Crystal record: NbRhCoGa (F-43m)

The starting structure is a calculated one from the Open Quantum Materials Database.

We optimised the atoms and lattice with plane-wave PBEsol in our DFT code, keeping the symmetry. We then ran r2SCAN (VASP) and BEEF-vdW (VASP) on the result. For comparison we relaxed it with the machine-learned potential PET-OMat-S.

Computing times, on virtual CPUs of a shared AMD EPYC server
Method | k-points | One run
PBEsol (our DFT code) | 11×11×11 | 44 s on 1 CPU
BEEF-vdW (VASP) | 11×11×11 | not given
r2SCAN (VASP) | 11×11×11 | not given
HSE06 (our DFT code) | 10×10×10 | 44 s on 8 CPUs
PET-OMat-S | n/a | under 1 s on 1 CPU
PBEsol+DMFT (w2dynamics) | 10×10×10 | not given
One run is the wall time to compute the 4-atom cell from scratch, at fixed geometry with those k-points, plus any analysis of its bands, orbitals and charges, which differs between methods. DMFT's k-points and times are for primitive cells, which can have fewer atoms, and one run covers its bands and all the iterations of its loop.

The Fermi velocity is from interpolated bands, which at times puts it 10 to 20% too low. BEEF-vdW is a GGA with nonlocal correlation for dispersion forces, fitted with surface chemistry in mind. The density of states is a broadened average over interpolated bands, and can be 20% or more from the value at the Fermi level itself. Bulk NbRhCoGa was computed with parallel spins. At its relaxed geometry under PBEsol, one antiparallel start ends about 15 meV per magnetic atom higher, and no other order was tried.

The crystal is cubic (F-43m). Its primitive cell in extended XYZ format, in Å:
4
Lattice="0 3.0266 3.0266 3.0266 0 3.0266 3.0266 3.0266 0" pbc="T T T"
Co 4.54 4.54 4.54
Ga 3.027 3.027 3.027
Nb 0 0 0
Rh 1.513 1.513 1.513

Formation energy (eV/atom): PBEsol gives −0.406, PET-OMat-S gives −0.389
Spin moment per atom (μB): PBEsol gives 0.48, r2SCAN gives 0.50, BEEF-vdW gives 0.50
Volume per atom (Å³): PBEsol gives 13.86, PET-OMat-S gives 14.54
Bulk modulus (GPa): PBEsol gives 215, PET-OMat-S gives 186
Density of states at E_F (states/eV per atom): PBEsol gives 0.55, r2SCAN gives 0.14, BEEF-vdW gives 0.37
Shear modulus (GPa): PBEsol gives 57, PET-OMat-S gives 73
Highest phonon at Γ (cm⁻¹): PBEsol gives 198, PET-OMat-S gives 185
Mean Fermi velocity (10⁵ m/s): PBEsol gives 2.0, BEEF-vdW gives 2.1

It has no band gap in PBEsol, and the states at the Fermi level are mainly Co d, Nb d and Rh d. Dynamical mean-field theory (PBEsol+DMFT in w2dynamics; U = 7.3 eV and J = 0.88 eV on Co d; U = 3 eV and J = 0.48 eV on Nb d; U = 4.5 eV and J = 0.67 eV on Rh d) describes the paramagnet at 600 K. Such results depend on U and J. The paramagnet is a bad metal, in which d electrons of Co scatter too strongly to form quasiparticles, so it has no mass enhancement. It has unscreened d moments of up to 1.2 μB.

At 0 K, PBEsol finds no imaginary vibration at the zone centre.